Computed properties of CrTaO4 (Cmmm)

The starting structure is that of RuO2 (P4_2/mnm), with Ru replaced by equal parts of Cr and Ta in one ordered arrangement.

How was it computed?
Structure relaxed by PBE in the program Quantum ESPRESSO. Relaxed separately: the machine-learned potential PET-OMat-S.

Computing times, on virtual CPUs of a shared server
Method | k-points | One run
PBE (Quantum ESPRESSO) | 6×6×8 | 44 s on 6 CPUs
PET-OMat-S | n/a | under 1 s on 1 CPU
One run is the wall time to compute the 6-atom cell from scratch, at fixed geometry with those k-points, plus any analysis of its bands, orbitals and charges, which differs between methods.

PBE often misses the gap of magnetic compounds like this one. Bulk CrTaO4 was computed with parallel spins. At its relaxed geometry under PBE, the lower of two antiparallel starts ends within 15 meV per magnetic atom, so the true order is left open.

Where are the atoms?
The crystal is orthorhombic (Cmmm). Its primitive cell in extended XYZ format, in Å:
6
Lattice="3.2571 -3.3185 0 3.2571 3.3185 0 0 0 3.0721" pbc="T T T"
O 5.241 0 1.536
O 1.273 0 1.536
O 3.257 1.299 0
O 3.257 -1.299 0
Cr 0 0 0
Ta 3.257 0 1.536

Ta has 6 O at 1.98 to 2.01 Å; Cr has 6 O at 2.00 to 2.02 Å.

What does the calculation predict?
Formation energy (eV/atom): PBE gives −2.446
Spin moment per atom (μB): PBE gives 0.50
Volume per atom (Å³): PBE gives 11.07, PET-OMat-S gives 11.29
Bulk modulus (GPa): PET-OMat-S gives 204
Shear modulus (GPa): PET-OMat-S gives 91
Debye temperature from elasticity (K): PET-OMat-S gives 524

It has no band gap in PBE.

What has been measured?
The measured band gap is 2.82 eV (Androš Dubraja et al., 2019; on samples of about this composition whose sites are disordered), while PBE gives 0.00 eV.

What is known of its stability?
At 0 K, PBE finds no imaginary vibration at the zone centre, though PET-OMat-S finds it unstable, with imaginary vibration in a supercell of 48 atoms (down to 64i cm⁻¹).